Ta2MoO6 (P-31m)

The starting structure is a calculated one from the Alexandria database (agm005709849).

Method
Our DFT code relaxed the cell in r2SCAN, with our DFT code's soft PAW datasets, plane waves to 500 eV, Gaussian smearing of 0.1 eV. A copy was also relaxed with the hybrid HSE06 (our DFT code) and PBEsol (VASP).

Computing times, on virtual CPUs of a shared AMD EPYC server
Method | k-points | One run
r2SCAN (our DFT code) | 7×7×7 | 51 s on 1 CPU
r2SCAN (VASP) | 7×7×7 | not given
PBEsol (VASP) | 7×7×7 | not given
r2SCAN+SOC (VASP) | 7×7×7 | not given
revTPSS (VASP) | 7×7×7 | not given
HSE03 (our DFT code) | 7×7×7 | 53 s on 8 CPUs
HSE06 (our DFT code) | 7×7×7 | 52 s on 8 CPUs
RPA@r2SCAN (VASP) | n/a | not given
PBEsol+DMFT (w2dynamics) | 8×8×8 | not given
One run is the wall time to compute the 9-atom cell from scratch, at fixed geometry with those k-points, plus any analysis of its bands, orbitals and charges, which differs between methods. The RPA's time for a cell covers about twenty starts of its program, on the primitive cell and several k-meshes, which count as one run. DMFT's k-points and times are for primitive cells, which can have fewer atoms, and one run covers its bands and all the iterations of its loop.

A machine-learned potential finds that this structure, once disturbed, distorts and gains at least 8 meV per atom. r2SCAN tends to overstate a metal's moments. HSE06 tends to make a metal's bands too wide and its moments too large, so a GGA is often nearer to measurement. The density of states is a broadened average over interpolated bands, and can be 20% or more from the value at the Fermi level itself. Bulk Ta2MoO6 was computed with parallel spins. At its relaxed geometry under PBEsol, the lower of two antiparallel starts ends within 15 meV per magnetic atom, so the true order is left open. That test may not hold for r2SCAN, which finds much larger moments.

Structure
data_Ta2MoO6
_symmetry_space_group_name_H-M 'P-31m'
_symmetry_Int_Tables_number 162
_cell_length_a 5.188
_cell_length_b 5.188
_cell_length_c 4.544
_cell_angle_alpha 90
_cell_angle_beta 90
_cell_angle_gamma 120
loop_
_atom_site_label
_atom_site_fract_x
_atom_site_fract_y
_atom_site_fract_z
O1 0 0.3433 0.2371
Mo1 0 0 0.5
Ta1 0.3333 0.6667 0

Stability
At 0 K, the machine-learned potential MACE-MPA-0 finds no imaginary vibration in a supercell of 72 atoms. The RPA's numerical error is about 5 meV per atom in a crystal with a clear gap and 15 in one without (40 in a magnetic metal), or at times three times that, so it doesn't resolve smaller differences. In RPA@r2SCAN (VASP), at the r2SCAN geometry, this crystal's formation energy from the elements is −2.416 eV/atom.

Properties
Method | Formation energy (eV/atom) | Spin moment per atom (μB) | Volume per atom (Å³) | Density of states at E_F (states/eV per atom)
r2SCAN | −2.548 | 0.38 | 11.77 | 0.43
HSE06 | −2.391 | 0.44 | 11.82 | 0.21
PBEsol | n/a | 0.27 | n/a | 0.43

It has no band gap in r2SCAN, and the states at the Fermi level are mainly Ta d. It has none in HSE03 or HSE06 either. Dynamical mean-field theory (PBEsol+DMFT in w2dynamics; U = 3.7 eV and J = 0.53 eV on Mo d; a static U of 8 eV on O p) describes the paramagnet at 600 K. Such results depend on U and J, and some true Mott insulators stay metals. The paramagnet is a bad metal, in which d electrons of Mo scatter too strongly to form quasiparticles, so it has no mass enhancement. It has unscreened d moments of up to 2.7 μB.